Mg2Cd4ZnS7 (R3m)

This crystal was built from Mg2Cd4ZnSe7 (R3m; itself made from CdSe by substitution) by replacing Se by S.

The DFT code relaxed the cell in r2SCAN, with the DFT code's soft PAW datasets, plane waves to 500 eV, Gaussian smearing of 0.02 eV. That geometry also served for the hybrid HSE06.

Computing times, on virtual CPUs of a shared AMD EPYC server
Method | k-points | One run
r2SCAN | 7×7×7 | 2.2 min on 2 CPUs
HSE06 | 4×4×4 | 72 s on 4 CPUs
HSE12s | 4×4×4 | 79 s on 4 CPUs
One run is the wall time to compute the 14-atom cell from scratch, at fixed geometry with those k-points, plus any analysis of its bands, orbitals and charges, which differs between methods.

The formation energy's elemental references include the S8 molecule. For the thermal conductivity, force constants were fitted to randomly displaced supercells, with k-meshes of their own, for the phonons' Boltzmann equation with three-phonon, four-phonon and isotope scattering. The crystal is perfect, ordered and at its 0 K volume, and conduction and scattering by electrons are left out. With r2SCAN or PBEsol, half of about 90 measured crystals came within a fifth and nine in ten within a factor of 2, not counting the softest and most anharmonic, for which no value is given. A random alloy can conduct several times less than an ordered one, and tens of times less if its masses differ widely. A learned potential lacks long-range dipole forces, and is typically 10 to 25% from DFT.

The crystal is trigonal (R3m). Its primitive cell in fractional coordinates:
a, b, c = 4.058, 4.058, 23.42 Å; α, β, γ = 90°, 94.97°, 120°
Mg 0.999 0.9995 0.9986
Mg 0.141 0.5705 0.7114
Zn 0.2866 0.1433 0.4299
S 0.6438 0.3219 0.9657
S 0.2108 0.6054 0.8163
S 0.7857 0.8929 0.6786
S 0.3532 0.1766 0.5299
S 0.9344 0.4672 0.4016
S 0.5015 0.7508 0.2523
S 0.0689 0.0345 0.1034
Cd 0.5712 0.2856 0.8568
Cd 0.713 0.8565 0.5695
Cd 0.8616 0.4308 0.2924
Cd 0.4291 0.7145 0.1436

At 0 K, r2SCAN finds no imaginary vibration at the zone centre.

Method | Band gap (eV) | Formation energy (eV/atom) | Volume per atom (Å³) | Mean lattice thermal conductivity at 300 K (W/(m K))
r2SCAN | 1.98 | −1.074 | 23.74 | 8.42
HSE06 | 2.56 | n/a | n/a | n/a

In r2SCAN the gap is direct; the valence edge is mainly S p; the conduction edge is mainly Cd s and S s.